Relaxed structures: Zr3PdZn2

One point defect at a time was put into Zr3PdZn2: Zn vacancy; Zr-on-Zn antisite; Pd vacancy. The perfect cell has 24 atoms. Its lattice was held, and the atoms relaxed.

Zr3PdZn2 (P4/mmm), relaxed in r2SCAN:
{"group": "P4/mmm", "cell": {"a": 3.332, "c": 9.941}, "sites": [["Pd", "1d", 0.5, 0.5, 0.5], ["Zn", "2h", 0.5, 0.5, 0.1653], ["Zr", "1a", 0, 0, 0], ["Zr", "2g", 0, 0, 0.332]]}

Zr3PdZn2 (P4/mmm), relaxed in PBEsol:
{"group": "P4/mmm", "cell": {"a": 3.306, "c": 9.826}, "sites": [["Pd", "1d", 0.5, 0.5, 0.5], ["Zn", "2h", 0.5, 0.5, 0.1653], ["Zr", "1a", 0, 0, 0], ["Zr", "2g", 0, 0, 0.3322]]}

Zr3PdZn2 (P4/mmm), relaxed in r2SCAN+rVV10:
{"group": "P4/mmm", "cell": {"a": 3.32, "c": 9.906}, "sites": [["Pd", "1d", 0.5, 0.5, 0.5], ["Zn", "2h", 0.5, 0.5, 0.1654], ["Zr", "1a", 0, 0, 0], ["Zr", "2g", 0, 0, 0.332]]}

A neutral Zn vacancy in Zr3PdZn2 (P4/mmm), 24-atom cell, relaxed in r2SCAN:
{"group": "I4mm", "cell": {"a": 6.664, "c": 19.883}, "sites": [["Pd", "2a", 0, 0, 0.5027], ["Pd", "2a", 0, 0, 0.9967], ["Pd", "4b", 0, 0.5, 0.499], ["Zn", "2a", 0, 0, 0.1677], ["Zn", "2a", 0, 0, 0.6695], ["Zn", "2a", 0, 0, 0.8318], ["Zn", "4b", 0, 0.5, 0.1686], ["Zn", "4b", 0, 0.5, 0.3323], ["Zr", "8c", 0.2442, 0.2442, 0.2523], ["Zr", "8c", 0.2456, 0.2456, 0.4138], ["Zr", "8c", 0.2494, 0.2494, 0.0837]]}

A neutral Zn vacancy in Zr3PdZn2 (P4/mmm), 24-atom cell, relaxed in PBEsol:
{"group": "I4mm", "cell": {"a": 6.612, "c": 19.652}, "sites": [["Pd", "2a", 0, 0, 0.5028], ["Pd", "2a", 0, 0, 0.996], ["Pd", "4b", 0, 0.5, 0.4988], ["Zn", "2a", 0, 0, 0.1674], ["Zn", "2a", 0, 0, 0.6702], ["Zn", "2a", 0, 0, 0.8317], ["Zn", "4b", 0, 0.5, 0.1688], ["Zn", "4b", 0, 0.5, 0.3323], ["Zr", "8c", 0.2435, 0.2435, 0.2525], ["Zr", "8c", 0.245, 0.245, 0.4138], ["Zr", "8c", 0.2494, 0.2494, 0.0835]]}

A neutral Zn vacancy in Zr3PdZn2 (P4/mmm), 24-atom cell, relaxed in r2SCAN+rVV10:
{"group": "I4mm", "cell": {"a": 6.641, "c": 19.812}, "sites": [["Pd", "2a", 0, 0, 0.5028], ["Pd", "2a", 0, 0, 0.9967], ["Pd", "4b", 0, 0.5, 0.499], ["Zn", "2a", 0, 0, 0.1676], ["Zn", "2a", 0, 0, 0.6696], ["Zn", "2a", 0, 0, 0.8317], ["Zn", "4b", 0, 0.5, 0.1686], ["Zn", "4b", 0, 0.5, 0.3323], ["Zr", "8c", 0.244, 0.244, 0.2524], ["Zr", "8c", 0.2454, 0.2454, 0.4137], ["Zr", "8c", 0.2494, 0.2494, 0.0837]]}

A neutral Zr-on-Zn antisite in Zr3PdZn2 (P4/mmm), 24-atom cell, relaxed in r2SCAN:
{"group": "I4mm", "cell": {"a": 6.664, "c": 19.883}, "sites": [["Pd", "2a", 0, 0, 0.0075], ["Pd", "2a", 0, 0, 0.5031], ["Pd", "4b", 0, 0.5, 0.0013], ["Zn", "2a", 0, 0, 0.1678], ["Zn", "2a", 0, 0, 0.6647], ["Zn", "2a", 0, 0, 0.8305], ["Zn", "4b", 0, 0.5, 0.1657], ["Zn", "4b", 0, 0.5, 0.3315], ["Zr", "2a", 0, 0, 0.3348], ["Zr", "8c", 0.2457, 0.2457, 0.917], ["Zr", "8c", 0.2471, 0.2471, 0.7476], ["Zr", "8c", 0.2492, 0.2492, 0.584]]}

A neutral Zr-on-Zn antisite in Zr3PdZn2 (P4/mmm), 24-atom cell, relaxed in PBEsol:
{"group": "I4mm", "cell": {"a": 6.612, "c": 19.652}, "sites": [["Pd", "2a", 0, 0, 0.0062], ["Pd", "2a", 0, 0, 0.503], ["Pd", "4b", 0, 0.5, 0.0008], ["Zn", "2a", 0, 0, 0.1682], ["Zn", "2a", 0, 0, 0.6647], ["Zn", "2a", 0, 0, 0.831], ["Zn", "4b", 0, 0.5, 0.166], ["Zn", "4b", 0, 0.5, 0.3316], ["Zr", "2a", 0, 0, 0.334], ["Zr", "8c", 0.2462, 0.2462, 0.9173], ["Zr", "8c", 0.2469, 0.2469, 0.7477], ["Zr", "8c", 0.2495, 0.2495, 0.5841]]}

A neutral Zr-on-Zn antisite in Zr3PdZn2 (P4/mmm), 24-atom cell, relaxed in r2SCAN+rVV10:
{"group": "I4mm", "cell": {"a": 6.641, "c": 19.812}, "sites": [["Pd", "2a", 0, 0, 0.0072], ["Pd", "2a", 0, 0, 0.5031], ["Pd", "4b", 0, 0.5, 0.0013], ["Zn", "2a", 0, 0, 0.1678], ["Zn", "2a", 0, 0, 0.6647], ["Zn", "2a", 0, 0, 0.8305], ["Zn", "4b", 0, 0.5, 0.1658], ["Zn", "4b", 0, 0.5, 0.3315], ["Zr", "2a", 0, 0, 0.3348], ["Zr", "8c", 0.2458, 0.2458, 0.917], ["Zr", "8c", 0.2471, 0.2471, 0.7476], ["Zr", "8c", 0.2492, 0.2492, 0.5841]]}

A neutral Pd vacancy in Zr3PdZn2 (P4/mmm), 24-atom cell, relaxed in r2SCAN:
{"group": "I4/mmm", "cell": {"a": 6.664, "c": 19.883}, "sites": [["Pd", "2a", 0, 0, 0], ["Pd", "4c", 0, 0.5, 0], ["Zn", "4e", 0, 0, 0.1658], ["Zn", "4e", 0, 0, 0.3338], ["Zn", "8g", 0, 0.5, 0.1664], ["Zr", "8f", 0.25, 0.25, 0.25], ["Zr", "16m", 0.245, 0.245, 0.4176]]}

A neutral Pd vacancy in Zr3PdZn2 (P4/mmm), 24-atom cell, relaxed in PBEsol:
{"group": "I4/mmm", "cell": {"a": 6.612, "c": 19.652}, "sites": [["Pd", "2a", 0, 0, 0], ["Pd", "4c", 0, 0.5, 0], ["Zn", "4e", 0, 0, 0.1652], ["Zn", "4e", 0, 0, 0.3332], ["Zn", "8g", 0, 0.5, 0.1662], ["Zr", "8f", 0.25, 0.25, 0.25], ["Zr", "16m", 0.2446, 0.2446, 0.4179]]}

A neutral Pd vacancy in Zr3PdZn2 (P4/mmm), 24-atom cell, relaxed in r2SCAN+rVV10:
{"group": "I4/mmm", "cell": {"a": 6.641, "c": 19.812}, "sites": [["Pd", "2a", 0, 0, 0], ["Pd", "4c", 0, 0.5, 0], ["Zn", "4e", 0, 0, 0.1657], ["Zn", "4e", 0, 0, 0.3336], ["Zn", "8g", 0, 0.5, 0.1664], ["Zr", "8f", 0.25, 0.25, 0.25], ["Zr", "16m", 0.2448, 0.2448, 0.4177]]}
